Relaxed structures: CsO4Cl

One point defect at a time was put into CsO4Cl: O vacancy; Cs vacancy. The perfect cell has 24 atoms. Its lattice was held, and the atoms relaxed.

CsO4Cl (F-43m), relaxed in PBE (Quantum ESPRESSO):
{"group": "F-43m", "cell": {"a": 8.104}, "sites": [["Cl", "4c", 0.25, 0.25, 0.25], ["Cs", "4d", 0.25, 0.25, 0.75], ["O", "16e", 0.1452, 0.1452, 0.1452]]}

A neutral O vacancy in CsO4Cl (F-43m), 24-atom cell, relaxed in PBE (Quantum ESPRESSO):
{"group": "R3m", "cell": {"a": 11.461, "c": 14.037}, "sites": [["Cl", "3a", 0, 0, 0.7888], ["Cl", "9b", 0.1684, 0.3368, 0.0728], ["Cs", "3a", 0, 0, 0.2376], ["Cs", "9b", 0.0277, 0.5139, 0.2592], ["O", "9b", 0.0982, 0.1965, 0.0384], ["O", "9b", 0.1417, 0.0708, 0.7491], ["O", "9b", 0.1686, 0.3373, 0.1778], ["O", "18c", 0.0984, 0.4064, 0.0378]]}

A neutral Cs vacancy in CsO4Cl (F-43m), 24-atom cell, spin-polarized, relaxed in PBE (Quantum ESPRESSO):
{"group": "P-43m", "cell": {"a": 8.104}, "sites": [["Cl", "1b", 0.5, 0.5, 0.5], ["Cl", "3d", 0, 0, 0.5], ["Cs", "3c", 0, 0.5, 0.5], ["O", "4e", 0.3952, 0.3952, 0.3952], ["O", "12i", 0.1051, 0.1051, 0.3964]]}
